Relaxed structures: Ti3TaN

In Ti3TaN, a fraction x of the Ti atoms was replaced by Zr. Every composition used one cell of 10 atoms with 6 of these sites, and the atoms and the lattice relaxed.

Ti3TaN (Pm-3m), relaxed in PBEsol:
{"group": "Pm-3m", "cell": {"a": 4.128}, "sites": [["N", "1b", 0.5, 0.5, 0.5], ["Ta", "1a", 0, 0, 0], ["Ti", "3c", 0, 0.5, 0.5]]}

Ti3TaN (Pm-3m), relaxed in r2SCAN+SOC:
{"group": "Pm-3m", "cell": {"a": 4.162}, "sites": [["N", "1b", 0.5, 0.5, 0.5], ["Ta", "1a", 0, 0, 0], ["Ti", "3c", 0, 0.5, 0.5]]}

Ti3TaN (Pm-3m), relaxed in HSE06:
{"group": "Pm-3m", "cell": {"a": 4.152}, "sites": [["N", "1b", 0.5, 0.5, 0.5], ["Ta", "1a", 0, 0, 0], ["Ti", "3c", 0, 0.5, 0.5]]}

Ti3TaN (Pm-3m), relaxed in HSEsol:
{"group": "Pm-3m", "cell": {"a": 4.121}, "sites": [["N", "1b", 0.5, 0.5, 0.5], ["Ta", "1a", 0, 0, 0], ["Ti", "3c", 0, 0.5, 0.5]]}

ZrTi2TaN (P4/mmm), relaxed in r2SCAN:
{"group": "P4/mmm", "cell": {"a": 4.154, "c": 4.529}, "sites": [["N", "1d", 0.5, 0.5, 0.5], ["Ta", "1a", 0, 0, 0], ["Ti", "2e", 0, 0.5, 0.5], ["Zr", "1c", 0.5, 0.5, 0]]}

ZrTi2TaN (P4/mmm), relaxed in PBEsol:
{"group": "P4/mmm", "cell": {"a": 4.117, "c": 4.491}, "sites": [["N", "1d", 0.5, 0.5, 0.5], ["Ta", "1a", 0, 0, 0], ["Ti", "2e", 0, 0.5, 0.5], ["Zr", "1c", 0.5, 0.5, 0]]}

ZrTi2TaN (P4/mmm), relaxed in HSE06:
{"group": "P4/mmm", "cell": {"a": 4.147, "c": 4.504}, "sites": [["N", "1d", 0.5, 0.5, 0.5], ["Ta", "1a", 0, 0, 0], ["Ti", "2e", 0, 0.5, 0.5], ["Zr", "1c", 0.5, 0.5, 0]]}

Zr3Ti3Ta2N2 (Fmmm), relaxed in PBEsol:
{"group": "Fmmm", "cell": {"a": 8.103, "b": 8.667, "c": 9.007}, "sites": [["N", "8h", 0, 0.2408, 0.5], ["Ta", "8d", 0.25, 0, 0.25], ["Ti", "4b", 0, 0, 0.5], ["Ti", "8e", 0.25, 0.25, 0], ["Zr", "4a", 0, 0, 0], ["Zr", "8c", 0, 0.25, 0.25]]}

Zr3Ti3Ta2N2 (Fmmm), relaxed in r2SCAN+SOC:
{"group": "Fmmm", "cell": {"a": 8.181, "b": 8.747, "c": 9.083}, "sites": [["N", "8h", 0, 0.2408, 0.5], ["Ta", "8d", 0.25, 0, 0.25], ["Ti", "4b", 0, 0, 0.5], ["Ti", "8e", 0.25, 0.25, 0], ["Zr", "4a", 0, 0, 0], ["Zr", "8c", 0, 0.25, 0.25]]}

Zr3Ti3Ta2N2 (Fmmm), relaxed in HSE06:
{"group": "Fmmm", "cell": {"a": 8.174, "b": 8.721, "c": 9.046}, "sites": [["N", "8h", 0, 0.2408, 0.5], ["Ta", "8d", 0.25, 0, 0.25], ["Ti", "4b", 0, 0, 0.5], ["Ti", "8e", 0.25, 0.25, 0], ["Zr", "4a", 0, 0, 0], ["Zr", "8c", 0, 0.25, 0.25]]}

Zr3Ti3Ta2N2 (Fmmm), relaxed in HSEsol:
{"group": "Fmmm", "cell": {"a": 8.112, "b": 8.656, "c": 8.987}, "sites": [["N", "8h", 0, 0.2406, 0.5], ["Ta", "8d", 0.25, 0, 0.25], ["Ti", "4b", 0, 0, 0.5], ["Ti", "8e", 0.25, 0.25, 0], ["Zr", "4a", 0, 0, 0], ["Zr", "8c", 0, 0.25, 0.25]]}

Zr5TiTa2N2 (I4/mmm), relaxed in PBEsol:
{"group": "I4/mmm", "cell": {"a": 6.337, "c": 8.474}, "sites": [["N", "4e", 0, 0, 0.26], ["Ta", "4c", 0, 0.5, 0], ["Ti", "2b", 0, 0, 0.5], ["Zr", "2a", 0, 0, 0], ["Zr", "8f", 0.25, 0.25, 0.25]]}

Zr5TiTa2N2 (I4/mmm), relaxed in HSE06:
{"group": "I4/mmm", "cell": {"a": 6.38, "c": 8.54}, "sites": [["N", "4e", 0, 0, 0.2603], ["Ta", "4c", 0, 0.5, 0], ["Ti", "2b", 0, 0, 0.5], ["Zr", "2a", 0, 0, 0], ["Zr", "8f", 0.25, 0.25, 0.25]]}

Zr3TaN (Pm-3m), relaxed in PBEsol:
{"group": "Pm-3m", "cell": {"a": 4.45}, "sites": [["N", "1b", 0.5, 0.5, 0.5], ["Ta", "1a", 0, 0, 0], ["Zr", "3c", 0, 0.5, 0.5]]}

Zr3TaN (Pm-3m), relaxed in r2SCAN+SOC:
{"group": "Pm-3m", "cell": {"a": 4.493}, "sites": [["N", "1b", 0.5, 0.5, 0.5], ["Ta", "1a", 0, 0, 0], ["Zr", "3c", 0, 0.5, 0.5]]}

Zr3TaN (Pm-3m), relaxed in HSE06:
{"group": "Pm-3m", "cell": {"a": 4.482}, "sites": [["N", "1b", 0.5, 0.5, 0.5], ["Ta", "1a", 0, 0, 0], ["Zr", "3c", 0, 0.5, 0.5]]}

Zr3TaN (Pm-3m), relaxed in HSEsol:
{"group": "Pm-3m", "cell": {"a": 4.451}, "sites": [["N", "1b", 0.5, 0.5, 0.5], ["Ta", "1a", 0, 0, 0], ["Zr", "3c", 0, 0.5, 0.5]]}
